Relaxed structures: NbWMo2Te8

In NbWMo2Te8, one Te atom in 32 (site 7 of 8) was replaced by As, Se or Sb. All runs used one cell of 48 atoms, in which the atoms and the lattice relaxed.

NbWMo2Te8 (Pm), relaxed in r2SCAN+D3(BJ):
{"group": "Pm", "cell": {"a": 6.421, "b": 3.523, "c": 13.605, "beta": 93.56}, "sites": [["Mo", "1a", 0.5729, 0, 0.4992], ["Mo", "1b", 0.9339, 0.5, 0.5153], ["Nb", "1a", 0.0671, 0, 0.0141], ["Te", "1a", 0.1664, 0, 0.405], ["Te", "1a", 0.3151, 0, 0.8558], ["Te", "1a", 0.6836, 0, 0.1124], ["Te", "1a", 0.8479, 0, 0.6576], ["Te", "1b", 0.19, 0.5, 0.1621], ["Te", "1b", 0.3402, 0.5, 0.6099], ["Te", "1b", 0.6587, 0.5, 0.357], ["Te", "1b", 0.798, 0.5, 0.9007], ["W", "1b", 0.4264, 0.5, 0.0016]]}

NbWMo2Te8 (Pm), relaxed in rVV10:
{"group": "Pm", "cell": {"a": 6.518, "b": 3.577, "c": 13.827, "beta": 93.54}, "sites": [["Mo", "1a", 0.5744, 0, 0.4992], ["Mo", "1b", 0.9339, 0.5, 0.5155], ["Nb", "1a", 0.0669, 0, 0.014], ["Te", "1a", 0.1666, 0, 0.4044], ["Te", "1a", 0.3142, 0, 0.8551], ["Te", "1a", 0.6827, 0, 0.113], ["Te", "1a", 0.8488, 0, 0.6582], ["Te", "1b", 0.189, 0.5, 0.1625], ["Te", "1b", 0.3414, 0.5, 0.6107], ["Te", "1b", 0.6592, 0.5, 0.3565], ["Te", "1b", 0.7982, 0.5, 0.9001], ["W", "1b", 0.4247, 0.5, 0.0015]]}

As substituting for Te (site 7 of 8) in NbWMo2Te8 (Pm), 1 in 32, relaxed in r2SCAN+D3(BJ):
48
Lattice="-6.4306 6.9874 0.1696 -6.4306 -6.9874 0.1696 6.0329 0 13.5812" pbc="T T T"
W -3.723 -1.774 0.161
W -3.723 1.774 0.161
W -10.186 -1.71 0.282
W -10.186 1.71 0.282
Nb -6.072 -3.493 0.383
Nb -5.998 0 0.395
Nb -6.072 3.493 0.383
Nb -12.503 0 0.512
As -8.524 0 1.187
Te -2.122 0 1.62
Te -8.573 -3.43 1.802
Te -8.573 3.43 1.802
Te -5.303 -5.252 2.357
Te -5.321 -1.754 2.389
Te -5.321 1.754 2.389
Te -5.303 5.252 2.357
Te -2.28 -1.752 4.982
Te -2.28 1.752 4.982
Te -8.702 -1.723 5.16
Te -8.702 1.723 5.16
Te 0.973 0 5.551
Te -5.464 -3.494 5.719
Te -5.461 0 5.726
Te -5.464 3.494 5.719
Mo -2.897 -3.506 6.937
Mo -2.896 0 6.94
Mo -2.897 3.506 6.937
Mo -0.587 -1.744 7.089
Mo -9.332 0 7.139
Mo -0.587 1.744 7.089
Mo -7.015 -1.742 7.273
Mo -7.015 1.742 7.273
Te 1.973 -1.75 8.336
Te 1.973 1.75 8.336
Te -4.447 -1.75 8.492
Te -4.447 1.75 8.492
Te -1.212 -3.489 9.047
Te -1.205 0 9.047
Te -1.212 3.489 9.047
Te -7.636 0 9.237
Te 1.637 -3.492 11.756
Te 1.679 0 11.776
Te 1.637 3.492 11.756
Te -4.84 0 11.862
Te -1.718 -5.226 12.432
Te -1.718 5.226 12.432
Te -1.688 -1.738 12.451
Te -1.688 1.738 12.451

As substituting for Te (site 7 of 8) in NbWMo2Te8 (Pm), 1 in 32, relaxed in rVV10:
48
Lattice="-6.5247 7.1085 0.1629 -6.5247 -7.1085 0.1629 6.1396 0 13.7404" pbc="T T T"
W -3.784 -1.807 0.152
W -3.784 1.807 0.152
W -10.334 -1.733 0.274
W -10.334 1.733 0.274
Nb -6.155 -3.556 0.377
Nb -6.087 0 0.388
Nb -6.155 3.556 0.377
Nb -12.681 0 0.502
As -8.654 0 1.24
Te -2.159 0 1.642
Te -8.699 -3.493 1.819
Te -8.699 3.493 1.819
Te -5.388 -5.342 2.39
Te -5.406 -1.783 2.417
Te -5.406 1.783 2.417
Te -5.388 5.342 2.39
Te -2.305 -1.782 5.021
Te -2.305 1.782 5.021
Te -8.823 -1.752 5.188
Te -8.823 1.752 5.188
Te 0.993 0 5.601
Te -5.537 -3.556 5.761
Te -5.535 0 5.768
Te -5.537 3.556 5.761
Mo -2.926 -3.568 7.009
Mo -2.925 0 7.014
Mo -2.926 3.568 7.009
Mo -0.591 -1.776 7.171
Mo -9.455 0 7.205
Mo -0.591 1.776 7.171
Mo -7.113 -1.774 7.345
Mo -7.113 1.774 7.345
Te 2.012 -1.78 8.445
Te 2.012 1.78 8.445
Te -4.502 -1.781 8.593
Te -4.502 1.781 8.593
Te -1.222 -3.551 9.164
Te -1.212 0 9.163
Te -1.222 3.551 9.164
Te -7.735 0 9.344
Te 1.684 -3.558 11.872
Te 1.72 0 11.889
Te 1.684 3.558 11.872
Te -4.885 0 11.972
Te -1.712 -5.319 12.556
Te -1.682 -1.769 12.576
Te -1.682 1.769 12.576
Te -1.712 5.319 12.556

Se substituting for Te (site 7 of 8) in NbWMo2Te8 (Pm), 1 in 32, relaxed in r2SCAN+D3(BJ):
48
Lattice="-6.3994 7.0329 0.1801 -6.3994 -7.0329 0.1801 5.9783 0 13.413" pbc="T T T"
W -3.718 -1.752 0.158
W -3.718 1.752 0.158
W -10.059 -1.713 0.324
W -10.059 1.713 0.324
Nb -6.008 -3.517 0.386
Nb -6.069 0 0.378
Nb -6.008 3.517 0.386
Nb -12.389 0 0.557
Se -8.542 0 1.586
Te -2.111 0 1.608
Te -8.509 -3.505 1.776
Te -8.509 3.505 1.776
Te -5.249 -5.281 2.368
Te -5.319 -1.747 2.374
Te -5.319 1.747 2.374
Te -5.249 5.281 2.368
Te -2.301 -1.762 4.899
Te -2.301 1.762 4.899
Te -8.693 -1.746 5.076
Te -8.693 1.746 5.076
Te 0.93 0 5.47
Te -5.471 -3.517 5.643
Te -5.467 0 5.646
Te -5.471 3.517 5.643
Mo -2.91 -3.527 6.848
Mo -2.91 3.527 6.848
Mo -2.911 0 6.851
Mo -0.611 -1.76 7.005
Mo -9.312 0 7.041
Mo -0.611 1.76 7.005
Mo -7.009 -1.753 7.188
Mo -7.009 1.753 7.188
Te 1.945 -1.759 8.228
Te 1.945 1.759 8.228
Te -4.45 -1.76 8.401
Te -4.45 1.76 8.401
Te -1.225 -3.521 8.957
Te -1.226 0 8.956
Te -1.225 3.521 8.957
Te -7.625 0 9.145
Te 1.639 -3.53 11.614
Te 1.607 0 11.61
Te 1.639 3.53 11.614
Te -4.767 0 11.751
Te -1.703 -5.282 12.304
Te -1.687 -1.776 12.25
Te -1.687 1.776 12.25
Te -1.703 5.282 12.304

Se substituting for Te (site 7 of 8) in NbWMo2Te8 (Pm), 1 in 32, relaxed in rVV10:
48
Lattice="-6.4965 7.1401 0.1705 -6.4965 -7.1401 0.1705 6.0956 0 13.6378" pbc="T T T"
W -3.789 -1.777 0.149
W -3.789 1.777 0.149
W -10.226 -1.733 0.306
W -10.226 1.733 0.306
Nb -6.104 -3.573 0.378
Nb -6.163 0 0.37
Nb -6.104 3.573 0.378
Nb -12.584 0 0.538
Se -8.68 0 1.606
Te -2.153 0 1.638
Te -8.65 -3.557 1.793
Te -8.65 3.557 1.793
Te -5.34 -5.362 2.4
Te -5.411 -1.775 2.406
Te -5.411 1.775 2.406
Te -5.34 5.362 2.4
Te -2.314 -1.789 4.968
Te -2.314 1.789 4.968
Te -8.802 -1.772 5.132
Te -8.802 1.772 5.132
Te 0.965 0 5.552
Te -5.532 -3.571 5.714
Te -5.529 0 5.718
Te -5.532 3.571 5.714
Mo -2.928 -3.584 6.952
Mo -2.93 0 6.957
Mo -2.928 3.584 6.952
Mo -0.604 -1.789 7.121
Mo -9.427 0 7.135
Mo -0.604 1.789 7.121
Mo -7.098 -1.782 7.291
Mo -7.098 1.782 7.291
Te 1.996 -1.786 8.377
Te 1.996 1.786 8.377
Te -4.496 -1.789 8.539
Te -4.496 1.789 8.539
Te -1.225 -3.575 9.108
Te -1.225 0 9.107
Te -1.225 3.575 9.108
Te -7.72 0 9.284
Te 1.685 -3.585 11.791
Te 1.653 0 11.783
Te 1.685 3.585 11.791
Te -4.821 0 11.912
Te -1.684 -1.802 12.433
Te -1.684 1.802 12.433
Te -1.703 -5.362 12.482
Te -1.703 5.362 12.482

Sb substituting for Te (site 7 of 8) in NbWMo2Te8 (Pm), 1 in 32, relaxed in r2SCAN+D3(BJ):
48
Lattice="-6.4495 7.013 0.176 -6.4495 -7.013 0.176 6.0352 0 13.4724" pbc="T T T"
W -3.686 -1.777 0.138
W -3.686 1.777 0.138
W -10.218 -1.762 0.294
W -10.218 1.762 0.294
Nb -6.05 -3.509 0.372
Nb -5.935 0 0.385
Nb -6.05 3.509 0.372
Nb -12.513 0 0.523
Sb -8.509 0 1.558
Te -2.092 0 1.6
Te -8.563 -3.462 1.799
Te -8.563 3.462 1.799
Te -5.321 -5.266 2.356
Te -5.273 -1.765 2.369
Te -5.273 1.765 2.369
Te -5.321 5.266 2.356
Te -2.327 -1.755 4.934
Te -2.327 1.755 4.934
Te -8.77 -1.729 5.105
Te -8.77 1.729 5.105
Te 0.93 0 5.497
Te -5.524 -3.509 5.672
Te -5.521 0 5.677
Te -5.524 3.509 5.672
Mo -2.949 -3.518 6.878
Mo -2.948 0 6.888
Mo -2.949 3.518 6.878
Mo -0.63 -1.75 7.033
Mo -0.63 1.75 7.033
Mo -9.4 0 7.078
Mo -7.077 -1.755 7.214
Mo -7.077 1.755 7.214
Te 1.941 -1.754 8.26
Te 1.941 1.754 8.26
Te -4.502 -1.758 8.429
Te -4.502 1.758 8.429
Te -1.261 -3.501 8.984
Te -1.251 0 8.989
Te -1.261 3.501 8.984
Te -7.693 0 9.169
Te 1.655 -3.495 11.63
Te 1.713 0 11.643
Te 1.655 3.495 11.63
Te -4.819 0 11.794
Te -1.694 -5.244 12.321
Te -1.694 5.244 12.321
Te -1.692 -1.721 12.406
Te -1.692 1.721 12.406

Sb substituting for Te (site 7 of 8) in NbWMo2Te8 (Pm), 1 in 32, relaxed in rVV10:
48
Lattice="-6.5442 7.1269 0.1766 -6.5442 -7.1269 0.1766 6.1274 0 13.6511" pbc="T T T"
W -3.75 -1.808 0.132
W -3.75 1.808 0.132
W -10.371 -1.79 0.294
W -10.371 1.79 0.294
Nb -6.135 -3.567 0.37
Nb -6.032 0 0.382
Nb -6.135 3.567 0.37
Nb -12.693 0 0.527
Sb -8.642 0 1.626
Te -2.131 0 1.623
Te -8.69 -3.52 1.826
Te -8.69 3.52 1.826
Te -5.405 -5.35 2.395
Te -5.359 -1.791 2.403
Te -5.359 1.791 2.403
Te -5.405 5.35 2.395
Te -2.359 -1.784 4.99
Te -2.359 1.784 4.99
Te -8.898 -1.759 5.159
Te -8.898 1.759 5.159
Te 0.944 0 5.558
Te -5.604 -3.566 5.737
Te -5.601 0 5.74
Te -5.604 3.566 5.737
Mo -2.984 -3.574 6.969
Mo -2.982 0 6.979
Mo -2.984 3.574 6.969
Mo -0.639 -1.774 7.131
Mo -0.639 1.774 7.131
Mo -9.529 0 7.167
Mo -7.181 -1.78 7.31
Mo -7.181 1.78 7.31
Te 1.978 -1.781 8.384
Te 1.978 1.781 8.384
Te -4.56 -1.786 8.554
Te -4.56 1.786 8.554
Te -1.271 -3.558 9.117
Te -1.265 0 9.127
Te -1.271 3.558 9.117
Te -7.801 0 9.304
Te 1.681 -3.555 11.764
Te 1.733 0 11.779
Te 1.681 3.555 11.764
Te -4.885 0 11.935
Te -1.709 -5.33 12.472
Te -1.709 5.33 12.472
Te -1.708 -1.751 12.553
Te -1.708 1.751 12.553
